Relaxed structures: Mg3Zn2O5

Shear strain was applied to Mg3Zn2O5 between [1-100] and [11-20]. The strain is the decrease of the right angle between them, in hundredths of a radian. Indices refer to the conventional cell of the ordered crystal (R-3m). On the cubic axes of the simpler crystal in which Mg and Zn aren't told apart, [11-20] is of the type <110> and [1-100] is of the type <211>. Only the atoms relaxed in the strained cells.

Mg3Zn2O5 (R-3m), +1.12% shear strain between [1-100] and [11-20], relaxed in PBEsol (Quantum ESPRESSO) (doubtful):
{"group": "P-1", "cell": {"a": 2.983, "b": 2.998, "c": 12.343, "alpha": 83.07, "beta": 83.08, "gamma": 60.48}, "sites": [["Mg", "1a", 0, 0, 0], ["Mg", "2i", 0.3996, 0.4001, 0.8011], ["O", "1h", 0.5, 0.5, 0.5], ["O", "2i", 0.0986, 0.0983, 0.7041], ["O", "2i", 0.3002, 0.3001, 0.0994], ["Zn", "2i", 0.2005, 0.1998, 0.3986]]}

Mg3Zn2O5 (R-3m), +2.25% shear strain between [1-100] and [11-20], relaxed in PBEsol (Quantum ESPRESSO) (doubtful):
{"group": "P-1", "cell": {"a": 2.969, "b": 2.998, "c": 12.342, "alpha": 83.11, "beta": 83.14, "gamma": 60.97}, "sites": [["Mg", "1a", 0, 0, 0], ["Mg", "2i", 0.3994, 0.4006, 0.8012], ["O", "1h", 0.5, 0.5, 0.5], ["O", "2i", 0.0984, 0.098, 0.7041], ["O", "2i", 0.3003, 0.3, 0.0993], ["Zn", "2i", 0.2007, 0.1991, 0.3985]]}

Mg3Zn2O5 (R-3m), +3.38% shear strain between [1-100] and [11-20], relaxed in PBEsol (Quantum ESPRESSO) (doubtful):
{"group": "P-1", "cell": {"a": 2.954, "b": 2.998, "c": 12.34, "alpha": 83.16, "beta": 83.19, "gamma": 61.46}, "sites": [["Mg", "1a", 0, 0, 0], ["Mg", "2i", 0.3992, 0.4011, 0.8012], ["O", "1h", 0.5, 0.5, 0.5], ["O", "2i", 0.0982, 0.0977, 0.7042], ["O", "2i", 0.3004, 0.2998, 0.0993], ["Zn", "2i", 0.2009, 0.1984, 0.3985]]}
